Relaxed structures: Cd4Se3Te

A uniaxial stress strained Cd4Se3Te along [0001]. Positive strain is tensile. Indices refer to the conventional cell of the ordered crystal (P3m1). The atoms and the rest of the lattice relaxed, so that the only stress is the imposed one.

Cd4Se3Te (P3m1), relaxed in LDA (CP2K):
{"group": "P3m1", "cell": {"a": 4.34, "c": 14.234}, "sites": [["Cd", "1b", "1/3", "2/3", 0.5042], ["Cd", "1b", "1/3", "2/3", 0.9882], ["Cd", "1c", "2/3", "1/3", 0.2633], ["Cd", "1c", "2/3", "1/3", 0.746], ["Se", "1b", "1/3", "2/3", 0.6884], ["Se", "1c", "2/3", "1/3", 0.4464], ["Se", "1c", "2/3", "1/3", 0.9305], ["Te", "1b", "1/3", "2/3", 0.1847]]}

Cd4Se3Te (P3m1), -3% uniaxial strain along [0001], relaxed in r2SCAN (our DFT code):
{"group": "P3m1", "cell": {"a": 4.458, "c": 13.975}, "sites": [["Cd", "1b", "1/3", "2/3", 0.5018], ["Cd", "1b", "1/3", "2/3", 0.9852], ["Cd", "1c", "2/3", "1/3", 0.2609], ["Cd", "1c", "2/3", "1/3", 0.7432], ["Se", "1b", "1/3", "2/3", 0.6912], ["Se", "1c", "2/3", "1/3", 0.4496], ["Se", "1c", "2/3", "1/3", 0.9327], ["Te", "1b", "1/3", "2/3", 0.187]]}

Cd4Se3Te (P3m1), -3% uniaxial strain along [0001], relaxed in PBEsol (our DFT code):
{"group": "P3m1", "cell": {"a": 4.417, "c": 13.856}, "sites": [["Cd", "1b", "1/3", "2/3", 0.5017], ["Cd", "1b", "1/3", "2/3", 0.9855], ["Cd", "1c", "2/3", "1/3", 0.2608], ["Cd", "1c", "2/3", "1/3", 0.7433], ["Se", "1b", "1/3", "2/3", 0.6912], ["Se", "1c", "2/3", "1/3", 0.4495], ["Se", "1c", "2/3", "1/3", 0.9328], ["Te", "1b", "1/3", "2/3", 0.1869]]}

Cd4Se3Te (P3m1), -1.5% uniaxial strain along [0001], relaxed in r2SCAN (our DFT code):
{"group": "P3m1", "cell": {"a": 4.436, "c": 14.191}, "sites": [["Cd", "1b", "1/3", "2/3", 0.5029], ["Cd", "1b", "1/3", "2/3", 0.9868], ["Cd", "1c", "2/3", "1/3", 0.2618], ["Cd", "1c", "2/3", "1/3", 0.7446], ["Se", "1b", "1/3", "2/3", 0.6899], ["Se", "1c", "2/3", "1/3", 0.4481], ["Se", "1c", "2/3", "1/3", 0.9316], ["Te", "1b", "1/3", "2/3", 0.1861]]}

Cd4Se3Te (P3m1), -1.5% uniaxial strain along [0001], relaxed in PBEsol (our DFT code):
{"group": "P3m1", "cell": {"a": 4.395, "c": 14.07}, "sites": [["Cd", "1b", "1/3", "2/3", 0.5028], ["Cd", "1b", "1/3", "2/3", 0.9871], ["Cd", "1c", "2/3", "1/3", 0.2617], ["Cd", "1c", "2/3", "1/3", 0.7447], ["Se", "1b", "1/3", "2/3", 0.6898], ["Se", "1c", "2/3", "1/3", 0.4479], ["Se", "1c", "2/3", "1/3", 0.9318], ["Te", "1b", "1/3", "2/3", 0.186]]}

Cd4Se3Te (P3m1), +1.5% uniaxial strain along [0001], relaxed in r2SCAN (our DFT code):
{"group": "P3m1", "cell": {"a": 4.395, "c": 14.623}, "sites": [["Cd", "1b", "1/3", "2/3", 0.5047], ["Cd", "1b", "1/3", "2/3", 0.9894], ["Cd", "1c", "2/3", "1/3", 0.2634], ["Cd", "1c", "2/3", "1/3", 0.7468], ["Se", "1b", "1/3", "2/3", 0.6876], ["Se", "1c", "2/3", "1/3", 0.4455], ["Se", "1c", "2/3", "1/3", 0.9298], ["Te", "1b", "1/3", "2/3", 0.1845]]}

Cd4Se3Te (P3m1), +1.5% uniaxial strain along [0001], relaxed in PBEsol (our DFT code):
{"group": "P3m1", "cell": {"a": 4.353, "c": 14.498}, "sites": [["Cd", "1b", "1/3", "2/3", 0.5048], ["Cd", "1b", "1/3", "2/3", 0.9894], ["Cd", "1c", "2/3", "1/3", 0.2637], ["Cd", "1c", "2/3", "1/3", 0.7469], ["Se", "1b", "1/3", "2/3", 0.6876], ["Se", "1c", "2/3", "1/3", 0.4453], ["Se", "1c", "2/3", "1/3", 0.9299], ["Te", "1b", "1/3", "2/3", 0.1843]]}

Cd4Se3Te (P3m1), +3% uniaxial strain along [0001], relaxed in r2SCAN (our DFT code):
{"group": "P3m1", "cell": {"a": 4.375, "c": 14.839}, "sites": [["Cd", "1b", "1/3", "2/3", 0.5055], ["Cd", "1b", "1/3", "2/3", 0.9905], ["Cd", "1c", "2/3", "1/3", 0.2641], ["Cd", "1c", "2/3", "1/3", 0.7478], ["Se", "1b", "1/3", "2/3", 0.6867], ["Se", "1c", "2/3", "1/3", 0.4444], ["Se", "1c", "2/3", "1/3", 0.929], ["Te", "1b", "1/3", "2/3", 0.1838]]}

Cd4Se3Te (P3m1), +3% uniaxial strain along [0001], relaxed in PBEsol (our DFT code):
{"group": "P3m1", "cell": {"a": 4.334, "c": 14.713}, "sites": [["Cd", "1b", "1/3", "2/3", 0.5057], ["Cd", "1b", "1/3", "2/3", 0.9902], ["Cd", "1c", "2/3", "1/3", 0.2646], ["Cd", "1c", "2/3", "1/3", 0.7478], ["Se", "1b", "1/3", "2/3", 0.6866], ["Se", "1c", "2/3", "1/3", 0.4443], ["Se", "1c", "2/3", "1/3", 0.929], ["Te", "1b", "1/3", "2/3", 0.1835]]}

Cd4Se3Te (P3m1), +3% uniaxial strain along [0001], relaxed in LDA (CP2K):
{"group": "P3m1", "cell": {"a": 4.299, "c": 14.662}, "sites": [["Cd", "1b", "1/3", "2/3", 0.5059], ["Cd", "1b", "1/3", "2/3", 0.9904], ["Cd", "1c", "2/3", "1/3", 0.2649], ["Cd", "1c", "2/3", "1/3", 0.748], ["Se", "1b", "1/3", "2/3", 0.6864], ["Se", "1c", "2/3", "1/3", 0.4441], ["Se", "1c", "2/3", "1/3", 0.9288], ["Te", "1b", "1/3", "2/3", 0.1833]]}

Cd4Se3Te (P3m1), +3% uniaxial strain along [0001], other dimensions held, relaxed in r2SCAN (our DFT code):
{"group": "P3m1", "cell": {"a": 4.415, "c": 14.839}, "sites": [["Cd", "1b", "1/3", "2/3", 0.5051], ["Cd", "1b", "1/3", "2/3", 0.99], ["Cd", "1c", "2/3", "1/3", 0.2635], ["Cd", "1c", "2/3", "1/3", 0.7473], ["Se", "1b", "1/3", "2/3", 0.6871], ["Se", "1c", "2/3", "1/3", 0.4448], ["Se", "1c", "2/3", "1/3", 0.9294], ["Te", "1b", "1/3", "2/3", 0.1844]]}

Cd4Se3Te (P3m1), +3% uniaxial strain along [0001], other dimensions held, relaxed in PBEsol (our DFT code):
{"group": "P3m1", "cell": {"a": 4.374, "c": 14.713}, "sites": [["Cd", "1b", "1/3", "2/3", 0.5052], ["Cd", "1b", "1/3", "2/3", 0.9897], ["Cd", "1c", "2/3", "1/3", 0.264], ["Cd", "1c", "2/3", "1/3", 0.7473], ["Se", "1b", "1/3", "2/3", 0.6871], ["Se", "1c", "2/3", "1/3", 0.4447], ["Se", "1c", "2/3", "1/3", 0.9295], ["Te", "1b", "1/3", "2/3", 0.1842]]}
